Relaxed structures from a DFT study of interstitial C in Pb2ZrTiO6 (R3m)

They can include metastable forms and reference structures, such as a clean host or a free molecule. Learned potentials proposed many of the starting structures, and made any amorphous part.

A periodic cell (CO36Pb12Ti6Zr6, charge +2), relaxed in r2SCAN:
61
Lattice="5.7339 -6.621 -4.7477 -2.867 8.2762 -4.7477 5.7339 6.621 4.7477" pbc="T T T"
O 4.101 2.437 -7.637
Ti 2.942 1.586 -6.256
Pb 5.866 3.279 -5.549
O 2.731 3.273 -5.314
O 4.33 5.736 -5.288
O 7.154 5.712 -5.287
O 1.459 5.815 -5.291
O 5.638 -1.736 -5.25
O 4.364 0.945 -5.244
Pb 0.172 3.317 -4.877
Pb 2.873 8.132 -4.843
Zr 5.774 -0.115 -3.998
Zr 3.03 4.846 -3.865
C 6.722 2.625 -3.453
O 3.061 -3.255 -2.857
O 7.25 -0.924 -2.852
O 1.294 4.153 -2.889
O 2.822 6.656 -2.924
O 4.211 8.946 -2.881
O 7.138 8.889 -2.853
O 4.249 -0.782 -2.834
O 7.018 3.763 -2.847
O 8.516 6.58 -2.803
O 1.347 8.931 -2.784
O 5.956 1.814 -2.749
O 4.296 3.92 -2.66
Pb 0.322 6.562 -2.644
Pb 5.893 6.811 -2.561
Pb 5.622 -3.352 -2.477
Pb 9.007 1.479 -2.53
Pb 2.868 1.612 -2.508
Ti 2.911 -1.667 -1.516
Ti 8.575 -1.688 -1.526
Ti 0.031 3.293 -1.539
Ti 2.956 8.237 -1.523
Ti 5.619 3.32 -1.256
O 2.809 9.908 -0.664
O 2.82 -0.045 -0.564
O 1.499 2.51 -0.621
O 1.526 7.216 -0.622
O 8.604 -0.073 -0.533
O 4.353 2.285 -0.468
O 10.139 2.331 -0.527
O 5.67 4.938 -0.457
O 4.311 7.446 -0.508
O 7.214 7.388 -0.532
O 4.352 12.329 -0.53
O 7.158 2.578 -0.413
Pb 11.374 -0.016 -0.062
Pb 8.65 4.879 -0.076
Pb 2.91 5.037 -0.082
Zr 2.795 1.615 0.794
Zr 8.554 1.643 0.823
Zr 5.835 6.593 0.846
Zr 2.992 11.559 0.787
O 2.973 3.361 1.874
O 7.267 5.615 1.883
O 4.254 5.781 1.924
O 5.813 8.333 1.901
O 4.286 10.538 1.923
Pb 5.691 3.38 2.256

A periodic cell (CO78Pb26Ti13Zr13, charge +4), relaxed in r2SCAN:
131
Lattice="11.4679 -3.3105 4.7477 8.6009 1.6552 -9.4954 2.867 8.2762 9.4954" pbc="T T T"
O 9.707 2.647 -7.774
Ti 8.488 1.754 -6.432
C 12.008 1.424 -6.036
O 10.791 1.173 -5.681
O 12.948 0.906 -5.306
O 8.635 3.268 -5.285
O 7.493 0.684 -5.183
Pb 11.371 3.754 -4.722
Zr 17.231 -0.013 -3.887
Zr 11.467 -0.075 -3.767
Zr 8.534 5.007 -3.846
O 15.59 -0.718 -2.909
O 17.275 1.751 -2.883
O 7.01 4.149 -2.855
O 12.927 -0.937 -2.827
O 5.789 1.711 -2.836
O 11.453 1.747 -2.846
O 10.028 4.084 -2.805
O 12.778 4.23 -2.811
O 18.524 -1.003 -2.669
Pb 8.682 1.764 -2.507
Pb 14.453 1.59 -2.441
Pb 11.603 6.581 -2.432
Ti 14.395 -1.659 -1.505
Ti 5.756 3.311 -1.467
Ti 11.514 3.266 -1.504
Ti 17.227 3.337 -1.481
O 18.656 2.497 -0.559
O 7.252 2.595 -0.586
O 10.071 7.53 -0.554
O 2.782 -0.041 -0.493
O 8.446 0.003 -0.55
O 14.275 -0.008 -0.547
O 4.414 2.314 -0.478
O 10.066 2.445 -0.525
O 15.803 2.416 -0.541
O 12.945 2.551 -0.55
O 17.146 4.945 -0.509
O 11.384 4.951 -0.536
O 12.973 7.402 -0.526
Pb 5.962 -0.043 -0.372
Pb 14.403 4.801 -0.116
Pb 8.61 4.876 -0.092
Pb 11.557 -0.039 -0.048
Pb 17.188 0.036 -0.036
Zr 2.75 1.7 0.792
Zr 11.391 6.556 0.848
Zr 14.361 1.633 0.909
Zr 8.667 1.659 0.852
Pb 14.183 7.805 1.604
O 6.889 0.988 1.75
O 11.51 -1.554 1.878
O 5.775 -1.448 1.876
O 15.767 0.635 1.943
O 10.03 0.697 1.945
O 12.72 0.904 1.862
O 2.996 3.374 1.898
O 8.617 3.418 1.897
O 14.378 3.404 1.89
O 20.09 3.451 1.892
O 12.974 5.74 1.869
O 18.661 5.71 1.922
O 7.228 5.751 1.888
O 9.899 5.81 1.932
O 15.666 5.803 1.867
O 11.648 8.38 1.858
Pb 8.863 -1.783 2.22
Pb 14.555 -1.689 2.248
Pb 8.493 8.11 2.215
Pb 11.595 3.225 2.28
Pb 5.792 3.364 2.289
Pb 17.216 3.453 2.267
O 3.785 0.478 2.451
Ti 6.048 0.055 3.122
Ti 11.477 -0.005 3.247
Ti 8.639 4.917 3.245
Ti 20.091 4.959 3.245
Ti 14.339 5.009 3.282
O 5.746 1.686 4.12
O 10.155 -0.94 4.232
O 7.303 -0.686 4.157
O 13.016 -0.695 4.154
O 17.111 1.646 4.215
O 11.4 1.651 4.196
O 12.926 4.091 4.175
O 18.642 4.146 4.194
O 4.298 4.21 4.226
O 7.155 4.168 4.189
O 10.045 4.207 4.245
O 15.807 4.248 4.193
O 8.511 6.633 4.173
O 14.202 6.642 4.222
O 19.982 6.629 4.202
Pb 5.881 6.524 4.64
Pb 11.472 6.54 4.632
Pb 8.7 1.64 4.734
Pb 14.355 1.648 4.688
Pb 17.312 6.506 4.664
Zr 5.788 3.263 5.614
Zr 11.502 3.308 5.636
Zr 17.209 3.278 5.596
Zr 8.728 8.286 5.552
O 12.959 2.327 6.624
O 5.813 5.073 6.605
O 11.568 5.066 6.645
O 17.342 5.088 6.6
O 7.051 7.524 6.617
O 12.672 7.552 6.589
O 7.232 2.372 6.665
O 9.946 2.502 6.669
O 15.639 2.554 6.665
O 9.983 7.247 6.709
O 4.325 7.327 6.702
Pb 11.487 0.078 7.043
Pb 14.415 4.911 7.045
Pb 8.723 4.956 7.033
Ti 5.83 6.623 7.882
Ti 14.363 1.689 7.987
Ti 11.519 6.613 7.98
O 14.234 3.339 8.925
O 15.85 5.731 8.927
O 7.218 5.866 8.931
O 12.966 5.909 8.927
O 18.761 5.904 8.888
O 12.936 0.803 8.965
O 10.098 5.732 8.961
Pb 3.025 8.133 9.267
Pb 11.52 3.341 9.456
Zr 14.43 4.948 10.35
Zr 8.653 5.034 10.391
O 12.769 4.231 11.367

A periodic cell (CO36Pb12Ti6Zr6, charge -2), relaxed in r2SCAN:
61
Lattice="5.7339 -6.621 -4.7477 -2.867 8.2762 -4.7477 5.7339 6.621 4.7477" pbc="T T T"
O 4.268 2.359 -7.605
Ti 2.857 1.667 -6.27
C 1.844 6.211 -5.511
O 2.757 3.333 -5.357
O 5.717 -1.66 -5.32
O 4.296 0.918 -5.272
O 7.202 5.801 -5.32
O 4.56 5.654 -5.143
Pb 5.749 3.453 -4.826
O 0.836 5.616 -4.679
Zr 5.744 0.041 -3.888
Zr 2.85 4.986 -3.902
Zr 8.642 4.976 -3.896
O 4.117 -0.778 -3.025
O 4.376 3.958 -2.928
O 7.069 4.108 -2.9
O 1.484 8.887 -2.903
O 7.241 8.992 -2.89
O 7.155 -0.996 -2.803
O 5.815 1.699 -2.771
O 1.467 3.881 -2.777
O 3.008 6.629 -2.753
O 8.655 6.689 -2.83
O 4.286 9.037 -2.766
Pb 5.617 -3.273 -2.545
Pb 2.885 1.799 -2.492
Pb 5.638 6.647 -2.488
Pb 8.671 1.689 -2.425
Pb -0.025 6.772 -2.449
Ti 8.595 -1.689 -1.488
Ti 2.914 -1.628 -1.528
Ti 0.038 3.324 -1.497
Ti 5.758 3.315 -1.527
Ti 2.882 8.292 -1.511
O 2.721 0.05 -0.59
O 8.581 0.011 -0.598
O 4.289 2.495 -0.571
O 10.015 2.486 -0.583
O 5.633 4.995 -0.638
O 2.83 9.923 -0.572
O 4.115 12.495 -0.634
O 1.418 2.486 -0.491
O 7.214 2.632 -0.527
O 1.487 7.402 -0.519
O 7.185 7.433 -0.547
O 4.302 7.477 -0.516
Pb 5.686 0.012 -0.162
Pb 0.107 -0.034 -0.098
Pb 8.612 4.994 -0.089
Pb 5.757 9.854 -0.05
Pb 2.843 4.977 -0.04
Zr 5.732 6.609 0.844
Zr 8.598 1.628 0.87
Zr 2.869 1.667 0.859
O 7.202 5.61 1.786
O 4.425 10.676 1.839
O 2.939 3.375 1.915
O 4.206 5.721 1.86
O 5.711 8.294 1.944
O 8.704 3.351 1.952
Pb 5.767 3.442 2.293

A periodic cell (CO36Pb12Ti6Zr6, charge -2), relaxed in r2SCAN:
61
Lattice="5.7339 -6.621 -4.7477 -2.867 8.2762 -4.7477 5.7339 6.621 4.7477" pbc="T T T"
O 1.644 2.583 -7.587
O 2.983 0.097 -7.485
O 4.379 2.476 -7.408
Ti 2.83 1.64 -6.243
O 5.488 -1.445 -5.368
O 4.298 0.96 -5.166
O 2.99 3.305 -5.179
O 4.363 5.87 -5.193
O 1.353 5.811 -5.122
O 7.195 5.9 -5.111
Pb 5.499 3.181 -4.925
Pb 3.037 -1.703 -4.845
Zr 5.822 -0.009 -3.885
Zr 2.797 4.929 -3.915
Zr 8.532 4.919 -3.841
O 7.292 -0.959 -2.851
O -1.235 4.286 -2.912
O 4.479 4.26 -2.852
O 1.692 9.211 -2.874
O 4.262 -0.829 -2.849
O 5.665 1.758 -2.788
O 2.956 6.76 -2.846
Pb 5.724 -3.471 -2.656
O 1.557 -0.663 -2.72
O 7.205 4.041 -2.666
O 4.352 9.065 -2.731
Pb 3.005 1.426 -2.601
O 1.504 4.083 -2.631
Pb -0.241 6.537 -2.564
Pb 8.787 1.503 -2.493
Pb 5.494 6.479 -2.545
Ti 2.873 -1.685 -1.461
Ti 8.57 -1.729 -1.53
Ti 0.024 3.316 -1.525
Ti 5.781 3.291 -1.489
Ti 2.853 8.25 -1.516
O 1.302 1.858 -0.777
O 9.857 2.624 -0.614
O 4.188 2.667 -0.55
O 3.177 0 -0.506
O 8.663 0.051 -0.518
O 5.781 4.992 -0.509
O 4.324 7.521 -0.534
O 1.45 7.575 -0.503
O 7.185 7.57 -0.472
O 2.986 9.986 -0.522
O 4.302 12.587 -0.476
O 6.99 2.43 -0.367
Pb 2.817 4.73 -0.353
Pb 5.54 9.788 -0.163
Pb 5.674 -0.053 -0.092
C 1.234 3.034 0.043
Zr 2.833 1.63 0.841
Zr 8.583 1.652 0.874
Zr 5.758 6.566 0.854
O 5.512 8.448 1.78
O 8.626 3.469 1.91
O 3.17 3.349 2.143
O 4.326 5.867 2.092
Pb 5.603 3.161 2.225
Pb 5.554 6.375 4.495

A periodic cell (CO36Pb12Ti6Zr6, charge -1, atomic moments summing to 0.7 μB), relaxed in r2SCAN:
61
Lattice="5.7339 -6.621 -4.7477 -2.867 8.2762 -4.7477 5.7339 6.621 4.7477" pbc="T T T"
O 4.267 2.338 -7.572
Ti 2.913 1.628 -6.23
O 3.944 6.161 -5.507
O 7.521 5.967 -5.414
O 5.759 -1.686 -5.283
O 4.287 0.771 -5.275
O 2.987 3.317 -5.329
O 1.344 5.589 -5.305
Pb 5.717 3.296 -4.862
Pb 2.944 -1.722 -4.787
Pb -0.004 3.459 -4.828
C 4.933 5.641 -4.74
Zr 5.759 -0.011 -3.86
Zr 2.88 4.964 -3.896
Zr 8.604 4.963 -3.902
O 7.411 -0.738 -2.953
O 1.364 3.927 -2.908
O 6.94 4.213 -2.936
O 4.294 -0.972 -2.815
O 5.772 1.719 -2.821
O 2.759 6.64 -2.828
O 8.483 6.71 -2.839
O 1.442 8.967 -2.839
O 4.189 8.981 -2.849
O 7.262 9.131 -2.844
Pb 5.443 -3.453 -2.592
O 4.159 3.843 -2.643
Pb 8.648 1.635 -2.491
Pb 2.834 1.849 -2.479
Pb 5.837 6.524 -2.542
Pb 0.092 6.779 -2.496
Ti 8.644 -1.654 -1.585
Ti 2.866 -1.653 -1.48
Ti -0.016 3.326 -1.495
Ti 5.695 3.298 -1.511
Ti 2.876 8.302 -1.507
O 8.786 0.057 -0.606
O 1.462 2.464 -0.553
O 7.2 2.491 -0.586
O 5.743 4.947 -0.577
O 1.418 7.382 -0.594
O 2.955 -0.101 -0.475
O 10.054 2.555 -0.483
O 4.196 7.374 -0.481
O 2.792 9.872 -0.499
O 4.406 12.286 -0.52
O 4.387 2.376 -0.423
O 7.232 7.519 -0.437
Pb 2.919 5.187 -0.165
Pb 5.531 0.158 -0.089
Zr 8.524 1.595 0.844
Zr 5.794 6.671 0.837
Zr 2.802 1.71 0.9
O 8.665 3.362 1.846
O 4.329 5.612 1.813
O 7.225 5.639 1.93
O 4.369 10.685 1.905
O 5.626 8.276 1.999
O 2.86 3.34 2.051
Pb 5.728 3.535 2.21
Pb 5.62 6.587 4.632

A periodic cell (CO36Pb12Ti6Zr6, charge -1, atomic moments summing to 0.7 μB), relaxed in r2SCAN:
61
Lattice="5.7339 -6.621 -4.7477 -2.867 8.2762 -4.7477 5.7339 6.621 4.7477" pbc="T T T"
O 4.188 2.31 -7.676
Ti 2.872 1.582 -6.278
O 3.34 3.423 -5.461
O 4.247 0.665 -5.292
O 1.347 5.661 -5.245
O 7.036 5.737 -5.186
O 4.203 5.936 -5.219
O 5.628 -1.84 -4.979
Pb 2.87 -1.592 -4.849
Pb 0.086 3.345 -4.785
Pb 5.934 3.346 -4.796
C 2.403 2.829 -4.696
Zr 5.698 0.053 -3.874
Zr 8.656 4.92 -3.839
Zr 2.88 4.958 -3.829
O 5.707 1.783 -2.854
O 8.452 6.683 -2.888
O 4.178 -0.89 -2.753
O 7.135 -0.901 -2.775
O 7.005 4.19 -2.758
O 2.755 6.756 -2.836
O 4.101 9.154 -2.793
O 4.299 4.103 -2.726
O 1.366 9.003 -2.695
Pb 5.875 -3.045 -2.591
O 1.201 4.369 -2.601
Pb 0.177 6.777 -2.552
O 7.15 9.025 -2.64
Pb 2.786 1.648 -2.493
Pb 5.92 6.458 -2.49
Pb 8.645 1.672 -2.342
Ti 2.904 -1.666 -1.463
Ti 2.904 8.262 -1.479
Ti 8.617 -1.671 -1.431
Ti 5.672 3.259 -1.421
Ti 0.025 3.381 -1.444
O 7.146 6.993 -0.594
O 4.309 2.35 -0.474
O 10.058 2.303 -0.498
O 1.415 2.415 -0.532
O 7.137 2.451 -0.515
O 1.421 7.323 -0.509
O 4.237 7.417 -0.484
O 4.233 12.354 -0.508
O 2.779 -0.143 -0.399
O 8.469 -0.016 -0.444
O 5.544 4.817 -0.363
O 2.706 9.857 -0.424
Pb 0.158 -0.015 -0.097
Pb 5.903 -0.008 -0.078
Pb 2.891 5.069 -0.029
Zr 8.685 1.628 0.933
Zr 2.871 1.66 0.91
Zr 5.726 6.598 0.887
O 5.877 8.4 1.833
O 8.441 3.375 1.935
O 2.71 3.4 1.963
O 7.169 5.713 2.004
O 4.12 5.815 1.991
O 4.249 10.627 2.099
Pb 5.967 3.293 2.232

A periodic cell (CO36Pb12Ti6Zr6, charge +4), relaxed in HSE06:
61
Lattice="5.7339 -6.621 -4.7477 -2.867 8.2762 -4.7477 5.7339 6.621 4.7477" pbc="T T T"
O 4.184 2.416 -7.569
O 0.626 4.429 -7.088
C 1.431 3.498 -6.762
Ti 3.015 1.415 -6.36
O 2.247 3.499 -5.769
O 4.301 5.774 -5.301
O 7.145 5.784 -5.275
O 5.673 -1.677 -5.233
O 4.261 0.872 -5.187
O 1.378 6.162 -5.028
Pb 3.039 -1.529 -4.885
Pb 5.825 3.438 -4.812
Zr 8.602 4.991 -3.904
Zr 2.817 5.076 -3.922
Zr 5.78 0.13 -3.844
O 4.229 3.951 -2.978
O 1.31 4.026 -2.86
O 6.965 4.224 -2.875
O 1.449 8.896 -2.916
Pb 6.144 -2.882 -2.805
O 4.237 -0.971 -2.838
O 7.256 -0.864 -2.848
O 5.773 1.781 -2.771
O 8.596 6.667 -2.765
O 4.185 9.09 -2.815
O 2.931 6.626 -2.735
O 7.16 9.063 -2.749
Pb 8.842 1.632 -2.634
Pb 2.909 1.927 -2.476
Pb 5.721 6.526 -2.47
Pb 0.246 6.74 -2.511
Ti 8.677 -1.662 -1.492
Ti 5.716 3.319 -1.531
Ti 2.926 8.335 -1.484
Ti 2.887 -1.526 -1.397
Ti -0.009 3.392 -1.427
O 2.659 0.062 -0.597
O 4.258 2.479 -0.569
O 5.519 5.013 -0.647
O 4.325 12.35 -0.57
O 8.59 -0.01 -0.533
O 1.34 2.473 -0.469
O 10.014 2.471 -0.452
O 1.425 7.44 -0.546
O 7.226 7.381 -0.518
O 2.778 9.897 -0.477
O 7.091 2.679 -0.423
O 4.227 7.485 -0.413
Pb 0.15 0.282 -0.292
Pb 3.028 5.165 -0.161
Pb 5.622 -0.012 -0.102
Pb 5.5 9.83 0.174
Zr 8.396 1.587 0.611
Zr 5.869 6.559 0.843
Zr 2.881 1.702 0.907
O 7.258 5.403 1.81
O 4.274 5.685 1.917
O 2.858 3.389 1.961
O 5.656 8.215 2.017
O 4.251 10.593 1.97
Pb 5.732 3.461 2.28

A periodic cell (CO36Pb12Ti6Zr6, charge +3, net moment 1 μB), relaxed in HSE06:
61
Lattice="5.7339 -6.621 -4.7477 -2.867 8.2762 -4.7477 5.7339 6.621 4.7477" pbc="T T T"
O 4.245 2.312 -7.567
Ti 2.952 1.685 -6.316
O 5.81 -1.626 -5.434
O 2.834 3.353 -5.36
Pb 0.276 3.527 -5.301
O 1.359 5.778 -5.258
O 4.185 0.807 -5.22
O 7.13 5.824 -5.244
O 4.271 5.909 -5.24
O 4.571 -4.048 -5.011
Pb 5.814 3.158 -4.788
Pb 2.891 8.234 -4.766
C 5.683 -4.262 -4.48
Zr 5.723 -0.145 -3.988
Zr 8.549 4.871 -3.913
Zr 3.015 4.993 -3.823
O 4.18 -0.932 -2.852
O 7.274 -0.81 -2.868
O 5.672 1.638 -2.865
O 1.422 4.041 -2.941
O 4.375 3.991 -2.811
O 7.071 3.991 -2.836
O 8.473 6.648 -2.841
O 2.742 6.662 -2.782
O 4.196 8.937 -2.839
O 1.489 8.997 -2.834
O 7.074 8.967 -2.693
Pb 3.225 1.637 -2.57
Pb 8.284 1.473 -2.532
Pb 0.188 6.741 -2.54
Pb 5.938 6.715 -2.441
Pb 5.913 -3.134 -2.252
Ti 0.019 3.523 -1.971
Ti 2.897 -1.585 -1.527
Ti 8.706 -1.64 -1.501
Ti 5.752 3.354 -1.447
Ti 2.91 8.276 -1.428
O 2.798 0.013 -0.56
O 8.637 0.024 -0.584
O 2.836 9.911 -0.561
O 7.157 2.421 -0.533
O 4.213 2.49 -0.531
O 5.746 4.888 -0.501
O 4.217 7.381 -0.452
O 7.17 7.353 -0.491
O 1.38 7.537 -0.512
O 4.205 12.506 -0.536
O 1.064 2.507 -0.283
Pb 8.451 5.2 -0.142
Pb 3.003 14.53 -0.106
Pb 3.022 5.024 -0.04
Zr 8.514 1.576 0.913
Zr 5.739 6.784 0.944
Zr 2.959 1.645 0.953
O 7.201 5.648 1.867
O 4.256 5.655 1.906
O 4.363 10.741 1.862
O 2.719 3.368 1.962
O 8.471 3.238 2.075
O 5.706 8.347 2.112
Pb 5.914 3.472 2.202

A periodic cell (CO36Pb12Ti6Zr6, charge +2), relaxed in HSE06:
61
Lattice="5.7339 -6.621 -4.7477 -2.867 8.2762 -4.7477 5.7339 6.621 4.7477" pbc="T T T"
O 4.166 2.373 -7.57
Ti 2.937 1.685 -6.271
O 5.855 -1.591 -5.417
O 2.832 3.319 -5.294
Pb 0.239 3.506 -5.257
O 7.127 5.759 -5.264
O 4.227 0.817 -5.223
O 1.345 5.785 -5.195
O 4.311 5.898 -5.246
Pb 5.863 3.182 -4.782
C 5.179 -4.424 -4.616
Zr 5.739 -0.116 -3.97
Zr 8.594 4.892 -3.905
Zr 3.038 5.024 -3.848
O -1.235 4.216 -2.961
O 5.679 1.653 -2.861
O 4.222 8.984 -2.872
O 4.194 -0.926 -2.839
O 7.269 -0.79 -2.831
O 1.562 4.021 -2.81
O 4.42 4.007 -2.849
O 7.147 3.955 -2.81
O 8.487 6.648 -2.846
O 2.766 6.685 -2.771
O 1.446 9.042 -2.847
Pb 3.186 1.71 -2.61
Pb 8.303 1.479 -2.516
Pb 0.248 6.762 -2.509
O 6.948 8.847 -2.463
Pb 5.923 6.711 -2.421
Pb 5.927 -3.166 -2.333
Ti 0.069 3.548 -1.936
Ti 8.716 -1.657 -1.484
Ti 2.927 -1.603 -1.502
Ti 5.759 3.331 -1.45
Ti 2.977 8.287 -1.449
O 2.725 0.015 -0.553
O 4.139 2.51 -0.566
O 9.999 2.726 -0.616
O 2.885 9.914 -0.558
O 4.235 12.466 -0.564
O 8.669 -0.003 -0.536
O 7.077 2.341 -0.502
O 5.735 4.852 -0.483
O 4.294 7.419 -0.485
O 1.435 7.563 -0.494
O 7.25 7.25 -0.436
O 0.668 2.444 -0.231
Pb 8.467 5.194 -0.117
Pb 3.049 14.549 -0.114
Pb 5.861 0.072 -0.021
Pb 3.02 4.998 -0.028
Zr 2.9 1.629 0.917
Zr 8.711 1.594 0.907
Zr 5.76 6.755 0.959
O 2.69 3.39 1.896
O 7.204 5.608 1.886
O 4.249 5.677 1.911
O 5.779 8.379 2.023
O 8.545 3.228 2.072
Pb 5.978 3.417 2.194

A periodic cell (CO36Pb12Ti6Zr6, charge +1, net moment 1 μB), relaxed in HSE06:
61
Lattice="5.7339 -6.621 -4.7477 -2.867 8.2762 -4.7477 5.7339 6.621 4.7477" pbc="T T T"
O 4.144 2.397 -7.573
Ti 2.931 1.667 -6.262
O 5.854 -1.569 -5.408
O 2.814 3.302 -5.279
O 7.129 5.749 -5.266
O 4.231 0.815 -5.226
Pb 0.199 3.491 -5.234
O 1.335 5.764 -5.185
O 4.339 5.918 -5.198
Pb 5.883 3.202 -4.776
C 5.145 -4.435 -4.581
Zr 5.752 -0.102 -3.945
Zr 8.617 4.927 -3.908
Zr 3.014 5.014 -3.871
O 5.659 1.664 -2.853
O 4.414 4.01 -2.864
O -1.228 4.223 -2.945
O 4.227 8.979 -2.875
O 4.214 -0.96 -2.848
O 7.279 -0.787 -2.83
O 1.567 3.998 -2.765
O 7.155 3.961 -2.828
O 2.753 6.677 -2.774
O 8.485 6.665 -2.844
O 1.438 9.053 -2.844
Pb 3.164 1.741 -2.603
Pb 8.396 1.49 -2.498
Pb 0.248 6.745 -2.482
O 6.945 8.851 -2.453
Pb 5.831 -3.232 -2.405
Pb 5.904 6.716 -2.426
Ti 0.057 3.521 -1.885
Ti 8.686 -1.696 -1.481
Ti 2.91 -1.608 -1.478
Ti 5.768 3.328 -1.463
Ti 2.981 8.293 -1.467
O 9.96 2.751 -0.666
O 2.75 0.011 -0.553
O 8.659 0.003 -0.55
O 4.126 2.528 -0.57
O 2.902 9.916 -0.559
O 4.273 12.42 -0.57
O 7.072 2.349 -0.512
O 5.735 4.856 -0.496
O 4.301 7.424 -0.504
O 1.434 7.577 -0.494
O 7.254 7.249 -0.439
O 0.691 2.434 -0.232
Pb 8.513 5.173 -0.102
Pb 2.967 14.659 -0.131
Pb 5.918 0.064 -0.026
Pb 3.011 4.986 -0.019
Zr 2.889 1.627 0.91
Zr 8.79 1.614 0.876
Zr 5.762 6.732 0.946
O 2.71 3.398 1.899
O 7.215 5.609 1.887
O 4.248 5.692 1.906
O 5.76 8.368 1.995
O 8.526 3.231 2.062
Pb 6.007 3.395 2.195

A periodic cell (CO36Pb12Ti6Zr6), relaxed in HSE06:
61
Lattice="5.7339 -6.621 -4.7477 -2.867 8.2762 -4.7477 5.7339 6.621 4.7477" pbc="T T T"
O 4.259 2.498 -7.63
O 1.568 2.574 -7.477
Pb 3.175 4.748 -7.26
Ti 2.847 1.636 -6.197
C 1.275 5.336 -5.573
O 5.795 -1.642 -5.292
O 4.345 0.768 -5.309
O 4.223 5.889 -5.322
O 3.2 3.203 -5.21
O 7.048 5.767 -5.209
Pb 5.665 3.205 -4.826
O 1.25 6.33 -4.791
Zr 2.896 4.932 -3.868
Zr 8.564 4.954 -3.914
Zr 5.639 -0.068 -3.823
O 7.254 -0.809 -2.877
O 5.734 1.757 -2.898
O -1.25 4.206 -2.914
O 4.535 4.197 -2.896
O 8.697 6.734 -2.874
O 4.272 9.133 -2.898
O 7.227 4.021 -2.795
O 1.485 4.11 -2.773
O 1.566 9.031 -2.835
O 4.232 -0.915 -2.736
O 3.129 6.697 -2.749
Pb 2.622 1.642 -2.516
Pb 8.405 1.639 -2.492
Pb 5.604 6.548 -2.475
Pb -0.211 6.523 -2.401
Ti 2.766 -1.585 -1.603
Ti 8.653 -1.683 -1.487
Ti -0.026 3.316 -1.51
Ti 5.693 3.288 -1.523
Ti 2.807 8.198 -1.534
O 2.619 0.166 -0.623
O 7.105 2.394 -0.623
O 4.303 2.564 -0.55
O 10.012 2.556 -0.591
O 5.83 4.973 -0.555
O 3.031 9.94 -0.567
O 4.203 12.535 -0.615
O 8.532 -0.001 -0.527
O 1.382 2.589 -0.507
O 1.529 7.471 -0.502
O 7.243 7.504 -0.498
O 4.41 7.554 -0.53
Pb 8.399 4.922 -0.152
Pb 6.064 0.05 -0.095
Pb 2.648 4.888 -0.072
Pb 5.544 9.741 -0.112
Pb 0.191 -0.043 -0.044
Zr 2.981 1.607 0.836
Zr 8.726 1.665 0.863
Zr 5.625 6.572 0.884
O 8.284 3.465 1.675
O 7.268 5.865 1.813
O 2.756 3.393 1.893
O 5.806 8.389 1.883
O 4.224 5.727 1.973
Pb 5.924 3.139 2.237

A periodic cell (CO36Pb12Ti6Zr6, charge -1, net moment 1 μB), relaxed in HSE06:
61
Lattice="5.7339 -6.621 -4.7477 -2.867 8.2762 -4.7477 5.7339 6.621 4.7477" pbc="T T T"
O 4.285 2.426 -7.621
O 1.57 2.614 -7.462
Ti 2.854 1.635 -6.212
C 1.258 5.271 -5.553
O 5.819 -1.642 -5.293
O 4.33 0.762 -5.306
O 4.225 5.888 -5.346
O 3.194 3.202 -5.218
O 7.041 5.765 -5.2
Pb 5.645 3.241 -4.824
O 1.268 6.368 -4.774
Zr 5.65 -0.054 -3.856
Zr 8.568 4.943 -3.904
Zr 2.859 4.95 -3.895
O 7.282 -0.778 -2.898
O 5.746 1.762 -2.908
O -1.241 4.202 -2.916
O 4.523 4.211 -2.901
O 8.669 6.725 -2.875
O 1.569 9.029 -2.872
O 4.273 9.13 -2.878
O 7.215 4.029 -2.801
O 1.467 4.095 -2.794
O 3.121 6.715 -2.791
O 4.255 -0.909 -2.749
Pb 5.846 -3.428 -2.469
Pb 2.643 1.612 -2.489
Pb 8.398 1.594 -2.485
Pb 5.575 6.52 -2.469
Pb -0.175 6.543 -2.426
Ti 2.83 -1.633 -1.583
Ti 8.661 -1.693 -1.501
Ti -0.022 3.299 -1.502
Ti 5.694 3.281 -1.52
Ti 2.833 8.217 -1.505
O 2.622 0.161 -0.632
O 7.121 2.416 -0.621
O 4.312 2.543 -0.562
O 10.027 2.566 -0.569
O 5.835 4.963 -0.553
O 2.986 9.946 -0.585
O 4.176 12.553 -0.615
O 8.55 0.005 -0.538
O 1.423 2.602 -0.516
O 1.501 7.485 -0.529
O 4.338 7.459 -0.527
O 7.234 7.508 -0.508
Pb 0.217 -0.079 -0.074
Pb 5.969 0.012 -0.052
Pb 2.655 4.876 -0.072
Pb 8.381 4.922 -0.142
Pb 5.656 9.867 -0.109
Zr 8.71 1.634 0.849
Zr 2.937 1.624 0.864
Zr 5.642 6.604 0.887
O 8.316 3.45 1.687
O 7.283 5.842 1.8
O 2.829 3.414 1.89
O 5.827 8.359 1.947
O 4.259 5.739 1.992
Pb 5.919 3.165 2.236
